Trigonal Co3Al3Si from first principles

The starting structure is a calculated one from the Alexandria database (agm005904149).

r2SCAN: meta-GGA DFT (our DFT code), gave the structure
HSE06: hybrid DFT (our DFT code), relaxed for itself
PBEsol: plane-wave DFT (our DFT code), relaxed for itself

Computing times, on virtual CPUs of a shared AMD EPYC server
Method | k-points | One run
r2SCAN (our DFT code) | 10×10×10 | 1.9 min on 1 CPU
r2SCAN (VASP) | 10×10×10 | not given
PBEsol (our DFT code) | 10×10×10 | 65 s on 1 CPU
r2SCAN (our DFT code, second run) | 10×10×10 | 60 s on 1 CPU
HISS (our DFT code) | 8×8×8 | 54 s on 8 CPUs
HSE06 (our DFT code) | 8×8×8 | 49 s on 8 CPUs
PBEsol+DMFT (w2dynamics) | 10×10×10 | not given
One run is the wall time to compute the 7-atom cell from scratch, at fixed geometry with those k-points, plus any analysis of its bands, orbitals and charges, which differs between methods. DMFT's k-points and times are for primitive cells, which can have fewer atoms, and one run covers its bands and all the iterations of its loop.

r2SCAN tends to overstate a metal's moments. HSE06 tends to make a metal's bands too wide and its moments too large, so a GGA is often nearer to measurement. The density of states is a broadened average over interpolated bands, and can be 20% or more from the value at the Fermi level itself. The spins were started parallel, and another order may lie lower.

The crystal is trigonal (R-3m). Its primitive cell in extended XYZ format, in Å:
7
Lattice="3.9117 2.2584 1.6376 -3.9117 2.2584 1.6376 0 -4.5168 1.6376" pbc="T T T"
Al 0 2.258 1.638
Al -1.956 -1.129 1.638
Al 1.956 -1.129 1.638
Si 0 0 0
Co 0 -2.258 0.819
Co 1.956 1.129 0.819
Co -1.956 1.129 0.819

Property | r2SCAN | HSE06 | PBEsol
Formation energy (eV/atom) | −0.421 | −0.370 | −0.511
Spin moment per atom (μB) | 0.19 | 0.24 | 0.10
Volume per atom (Å³) | 12.40 | 12.33 | 12.32
Bulk modulus (GPa) | 173 | 171 | 173
Density of states at E_F (states/eV per atom) | 0.37 | 0.24 | 0.62
Shear modulus (GPa) | 104 | 99 | 96

It has no band gap in r2SCAN. It has none in HISS or HSE06 either. r2SCAN-L in the program VASP has no result, as it failed a test of convergence. RPA@PBEsol in the program VASP has no result, as its orbitals don't keep the cell's spin state. Dynamical mean-field theory (PBEsol+DMFT in w2dynamics; U = 7.3 eV and J = 0.88 eV on Co d) describes the paramagnet at 600 K. Such results depend on U and J. The paramagnet is a Fermi liquid. It has a mass enhancement of 1.5 and no large unscreened d moment.

At 0 K, PBEsol finds no imaginary vibration at the zone centre.